Relaxed structures: Cr4Ru

The outermost plane of Cr on both faces of a (100) film of Cr4Ru was replaced by Mn, Ta or W. The film has 15 atoms in its cell. They relaxed, at the in-plane lattice that an earlier step gave it.

A (100) film of Cr4Ru, about 10 Å thick ({210} on the underlying cubic axes), relaxed in PBEsol:
15
Lattice="6.409 0 0 0 2.8373 0 0 0 21.8296" pbc="T T F"
Cr 0.611 1.419 6.674
Cr 5.304 0 7.058
Ru 3.224 1.419 7.736
Cr 1.236 0 8.373
Cr 5.674 1.419 8.937
Cr 3.85 0 9.68
Cr 1.98 1.419 10.223
Ru 0 0 10.915
Cr 4.429 1.419 11.607
Cr 2.559 0 12.15
Cr 0.735 1.419 12.893
Cr 5.172 0 13.457
Ru 3.185 1.419 14.094
Cr 1.105 0 14.772
Cr 5.798 1.419 15.156

A (100) film of Cr4Ru, about 10 Å thick ({210} on the underlying cubic axes), relaxed in r2SCAN:
15
Lattice="6.409 0 0 0 2.8373 0 0 0 21.8296" pbc="T T F"
Cr 0.599 1.419 6.63
Cr 5.295 0 7.022
Ru 3.226 1.419 7.713
Cr 1.234 0 8.339
Cr 5.691 1.419 8.926
Cr 3.844 0 9.664
Cr 1.978 1.419 10.222
Ru 0 0 10.915
Cr 4.431 1.419 11.607
Cr 2.565 0 12.166
Cr 0.718 1.419 12.904
Cr 5.175 0 13.491
Ru 3.183 1.419 14.116
Cr 1.113 0 14.807
Cr 5.81 1.419 15.2

A (100) film of Cr4Ru, about 10 Å thick ({210} on the underlying cubic axes), with Mn for the outermost Cr, spin-polarized, relaxed in PBEsol (doubtful):
15
Lattice="6.409 0 0 0 2.8373 0 0 0 21.4813" pbc="T T F"
Mn 0.816 1.419 6.387
Cr 5.262 0 6.923
Ru 3.239 1.419 7.515
Cr 1.264 0 8.269
Cr 5.713 1.419 8.73
Cr 3.847 0 9.488
Cr 1.982 1.419 10.07
Ru 0 0 10.741
Cr 4.427 1.419 11.411
Cr 2.562 0 11.993
Cr 0.696 1.419 12.751
Cr 5.145 0 13.212
Ru 3.17 1.419 13.966
Cr 1.147 0 14.558
Mn 5.593 1.419 15.094

A (100) film of Cr4Ru, about 10 Å thick ({210} on the underlying cubic axes), with Mn for the outermost Cr, spin-polarized, relaxed in r2SCAN (doubtful):
15
Lattice="6.409 0 0 0 2.8373 0 0 0 21.4813" pbc="T T F"
Mn 1.181 1.419 5.891
Cr 5.422 0 6.46
Ru 3.439 1.419 7.282
Cr 1.398 0 8.079
Cr 5.825 1.419 8.626
Cr 3.865 0 9.376
Cr 1.965 1.419 10.076
Ru 0 0 10.741
Cr 4.443 1.419 11.405
Cr 2.544 0 12.106
Cr 0.584 1.419 12.855
Cr 5.011 0 13.402
Ru 2.97 1.419 14.199
Cr 0.987 0 15.021
Mn 5.228 1.419 15.59

A (100) film of Cr4Ru, about 10 Å thick ({210} on the underlying cubic axes), with Ta for the outermost Cr, spin-polarized, relaxed in PBEsol:
15
Lattice="6.409 0 0 0 2.8373 0 0 0 21.4813" pbc="T T F"
Ta 0.906 1.419 6.256
Cr 5.239 0 6.949
Ru 3.218 1.419 7.515
Cr 1.268 0 8.313
Cr 5.725 1.419 8.681
Cr 3.839 0 9.498
Cr 1.979 1.419 10.092
Ru 0 0 10.741
Cr 4.43 1.419 11.389
Cr 2.57 0 11.984
Cr 0.684 1.419 12.801
Cr 5.141 0 13.168
Ru 3.191 1.419 13.966
Cr 1.17 0 14.532
Ta 5.503 1.419 15.225

A (100) film of Cr4Ru, about 10 Å thick ({210} on the underlying cubic axes), with Ta for the outermost Cr, spin-polarized, relaxed in r2SCAN (doubtful):
15
Lattice="6.409 0 0 0 2.8373 0 0 0 21.4813" pbc="T T F"
Ta 1.197 1.419 5.991
Cr 5.34 0 6.511
Ru 3.33 1.419 7.285
Cr 1.333 0 8.168
Cr 5.798 1.419 8.594
Cr 3.865 0 9.406
Cr 1.965 1.419 10.069
Ru 0 0 10.741
Cr 4.444 1.419 11.412
Cr 2.544 0 12.075
Cr 0.611 1.419 12.888
Cr 5.076 0 13.313
Ru 3.079 1.419 14.196
Cr 1.069 0 14.97
Ta 5.212 1.419 15.49

A (100) film of Cr4Ru, about 10 Å thick ({210} on the underlying cubic axes), with W for the outermost Cr, relaxed in PBEsol:
15
Lattice="6.409 0 0 0 2.8373 0 0 0 21.4813" pbc="T T F"
W 0.844 1.419 6.34
Cr 5.233 0 6.979
Ru 3.184 1.419 7.509
Cr 1.248 0 8.298
Cr 5.705 1.419 8.704
Cr 3.837 0 9.49
Cr 1.979 1.419 10.088
Ru 0 0 10.741
Cr 4.43 1.419 11.393
Cr 2.572 0 11.991
Cr 0.704 1.419 12.777
Cr 5.161 0 13.184
Ru 3.225 1.419 13.972
Cr 1.176 0 14.502
W 5.565 1.419 15.141

A (100) film of Cr4Ru, about 10 Å thick ({210} on the underlying cubic axes), with W for the outermost Cr, relaxed in r2SCAN:
15
Lattice="6.409 0 0 0 2.8373 0 0 0 21.4813" pbc="T T F"
W 0.844 1.419 6.301
Cr 5.228 0 6.943
Ru 3.189 1.419 7.479
Cr 1.247 0 8.269
Cr 5.722 1.419 8.693
Cr 3.834 0 9.476
Cr 1.979 1.419 10.082
Ru 0 0 10.741
Cr 4.43 1.419 11.399
Cr 2.575 0 12.006
Cr 0.687 1.419 12.788
Cr 5.162 0 13.213
Ru 3.219 1.419 14.002
Cr 1.181 0 14.539
W 5.565 1.419 15.18
